Relaxed structures: SrPdIn

One point defect at a time was put into SrPdIn: Sr vacancy; Pd-on-Sr antisite; In vacancy. The perfect cell has 27 atoms. Its lattice was held, and the atoms relaxed.

SrPdIn (P31m), relaxed in PBEsol:
{"group": "P31m", "cell": {"a": 7.533, "c": 4.4}, "sites": [["In", "3c", 0, 0.2455, 0.4997], ["Pd", "1a", 0, 0, 0.9998], ["Pd", "2b", "1/3", "2/3", 0.5002], ["Sr", "3c", 0, 0.587, 0.0002]]}

SrPdIn (P31m), relaxed in r2SCAN:
{"group": "P31m", "cell": {"a": 7.631, "c": 4.436}, "sites": [["In", "3c", 0, 0.756, 0.5003], ["Pd", "1a", 0, 0, 0.0003], ["Pd", "2b", "1/3", "2/3", 0.4998], ["Sr", "3c", 0, 0.4129, 0.9998]]}

A neutral Sr vacancy in SrPdIn (P31m), 27-atom cell, relaxed in PBEsol:
26
Lattice="7.5334 0 4.3995 -3.7667 6.5241 4.3995 -3.7667 -6.5241 4.3995" pbc="T T T"
In -0.989 1.713 2.107
In -0.937 -1.576 2.177
In 1.834 0.024 2.177
Sr 1.543 -2.673 4.35
Sr -2.263 -3.808 4.378
Sr -3.127 -0.061 4.415
Pd -0.005 0.009 4.397
Sr 4.429 0.055 4.378
Sr 1.616 2.678 4.415
Sr -2.2 3.811 4.435
Pd -0.042 -4.35 6.535
Pd 3.789 -2.139 6.535
In -0.914 1.583 6.599
Pd -3.781 2.141 6.592
Pd 0.037 4.345 6.592
In 2.757 -4.775 6.705
Pd -3.712 -2.175 6.673
In -0.862 -1.635 6.656
In 1.847 -0.071 6.656
Pd 3.74 2.127 6.673
Sr -3.09 0.01 8.814
Pd 0.023 -0.039 8.807
Sr 1.536 2.681 8.814
In -0.848 -1.629 10.964
In 1.835 -0.08 10.964
Pd -0.005 0.009 13.177

A neutral Sr vacancy in SrPdIn (P31m), 27-atom cell, relaxed in r2SCAN:
26
Lattice="7.6307 0 4.4359 -3.8153 6.6084 4.4359 -3.8153 -6.6084 4.4359" pbc="T T T"
In -0.992 1.718 2.136
In -0.951 -1.588 2.195
In 1.851 0.03 2.195
Sr -2.296 -3.859 4.415
Sr 1.561 -2.704 4.381
Pd -0.003 0.006 4.435
Sr 4.49 0.059 4.415
Sr -3.175 -0.061 4.452
Sr 1.641 2.719 4.452
Sr -2.229 3.861 4.478
Pd -0.035 -4.399 6.591
Pd 3.827 -2.169 6.591
Pd -3.83 2.164 6.648
Pd 0.041 4.399 6.648
Pd -3.776 -2.211 6.726
In -0.874 -1.649 6.706
In 1.865 -0.067 6.706
In -0.916 1.587 6.65
Pd 3.803 2.165 6.726
In 2.793 -4.837 6.764
Pd 0.034 -0.059 8.868
Sr -3.127 0.011 8.887
Sr 1.554 2.714 8.887
In -0.849 -1.637 11.054
In 1.842 -0.083 11.054
Pd -0.007 0.012 13.288

A neutral Pd-on-Sr antisite in SrPdIn (P31m), 27-atom cell, relaxed in PBEsol:
27
Lattice="7.5334 0 4.3995 -3.7667 6.5241 4.3995 -3.7667 -6.5241 4.3995" pbc="T T T"
In -0.873 -1.536 2.18
In 1.767 -0.012 2.18
Sr -2.125 -3.829 4.379
Sr 1.584 -2.744 4.443
Sr 4.379 -0.074 4.379
Sr -3.009 -0.033 4.397
Sr 1.533 2.589 4.397
Sr -2.168 3.756 4.417
Pd 0.092 -0.16 4.511
Pd -3.627 -2.085 6.613
Pd -3.712 2.063 6.607
Pd 3.619 2.099 6.613
Pd 0.069 4.246 6.607
Pd -0.076 -4.37 6.69
Pd 3.823 -2.119 6.69
In -0.884 1.532 6.667
In -0.844 -1.654 6.772
In 1.854 -0.096 6.772
In 2.7 -4.676 6.931
Pd 1.417 -2.455 8.257
Sr -3.081 -0.001 8.92
Pd 0.005 -0.008 8.933
Sr 1.541 2.667 8.92
In 2.463 -4.267 10.26
In -0.83 -1.716 10.957
In 1.901 -0.139 10.957
Pd 0.015 -0.026 13.132

A neutral In vacancy in SrPdIn (P31m), 27-atom cell, relaxed in PBEsol:
26
Lattice="7.5334 0 4.3995 -3.7667 6.5241 4.3995 -3.7667 -6.5241 4.3995" pbc="T T T"
In -0.851 -1.597 2.199
In 1.808 -0.061 2.199
Sr -2.186 3.787 4.239
Sr -3.013 0.082 4.283
Sr 1.435 2.651 4.283
Sr 1.586 -2.748 4.448
Pd 0.082 -0.142 4.432
Pd -3.681 6.375 4.352
Sr -2.25 -3.84 4.471
Sr 4.451 0.028 4.471
Pd -3.66 -1.828 6.55
In -0.879 -1.62 6.646
In 1.843 -0.049 6.646
In -0.909 1.575 6.587
Pd -3.728 2.179 6.575
Pd 3.413 2.255 6.55
Pd -0.023 4.318 6.575
Pd -0.016 -4.385 6.653
Pd 3.806 -2.178 6.653
Sr -3.131 0.04 8.833
Pd -0.007 0.012 8.822
Sr 1.531 2.732 8.833
Sr 1.571 -2.722 8.903
In -0.997 -1.582 10.957
In 1.868 0.073 10.957
In -0.91 1.576 11.062

A neutral In vacancy in SrPdIn (P31m), 27-atom cell, relaxed in r2SCAN:
26
Lattice="7.6307 0 4.4359 -3.8153 6.6084 4.4359 -3.8153 -6.6084 4.4359" pbc="T T T"
In -0.848 -1.618 2.218
In 1.825 -0.075 2.218
Sr -3.047 0.084 4.308
Sr 1.451 2.68 4.308
Sr -2.218 3.842 4.276
Pd -3.723 6.448 4.39
Sr -2.282 -3.891 4.51
Sr 1.609 -2.788 4.493
Pd 0.089 -0.155 4.465
Sr 4.51 0.031 4.51
Pd -3.704 -1.828 6.605
In -0.917 1.589 6.633
Pd -3.774 2.199 6.631
Pd 3.435 2.294 6.605
Pd -0.017 4.368 6.631
Pd -0.03 -4.443 6.707
Pd 3.862 -2.196 6.707
In -0.891 -1.628 6.699
In 1.855 -0.042 6.699
Sr -3.166 0.041 8.915
Pd -0.009 0.016 8.897
Sr 1.548 2.763 8.915
Sr 1.585 -2.745 8.965
In -1.005 -1.6 11.049
In 1.889 0.07 11.049
In -0.911 1.578 11.165
